Computed properties of ZrScAl (P3m1)

ZrScAl was derived from Sc2Al (P63/mmc) by making a 2 + 2 superlattice of Sc and Zr (0001) planes.

VASP relaxed the cell in r2SCAN, with PBE PAW potentials (Al, Sc_sv, Zr_sv), a 450 eV cutoff, Gaussian smearing of 0.1 eV. That geometry also served for revTPSS (VASP). A copy was also relaxed with PBEsol (VASP) and the machine-learned potential MACE-MPA-0.

Computing times, on virtual CPUs of a shared Intel Xeon server
Method | k-points | One run
r2SCAN (VASP) | 9×9×6 | not given
r2SCAN (GPAW) | 9×9×6 | 7.7 min on 8 CPUs
PBEsol (VASP) | 9×9×6 | not given
revTPSS (VASP) | 9×9×6 | not given
MACE-MPA-0 | n/a | under 1 s on 1 CPU
One run is the wall time to compute the 6-atom cell from scratch, at fixed geometry with those k-points, plus any analysis of its bands, orbitals and charges, which differs between methods.

The density of states is a broadened average over interpolated bands, and can be 20% or more from the value at the Fermi level itself.

The crystal is trigonal (P3m1). Its primitive cell in POSCAR format:
ZrScAl
1.0
4.8944 0 0
-2.4472 4.2386 0
0 0 6.0302
Al Zr Sc
2 2 2
Direct
0.3333 0.6667 0.2419
0.6667 0.3333 0.7573
0 0 0.0059
0.6667 0.3333 0.2531
0 0 0.4926
0.3333 0.6667 0.7491

Property | r2SCAN | PBEsol | MACE-MPA-0 | revTPSS
Formation energy (eV/atom) | −0.372 | −0.337 | −0.334 | n/a
Volume per atom (Å³) | 20.85 | 20.26 | 20.71 | n/a
Bulk modulus (GPa) | n/a | n/a | 81 | n/a
Density of states within 0.4 eV of E_F (states/eV per atom) | 0.97 | 1.09 | n/a | 1.08

It has no band gap in r2SCAN, and the states at the Fermi level are mainly Zr d and Sc d.

At 0 K, MACE-MPA-0 finds no imaginary vibration in a supercell of 48 atoms.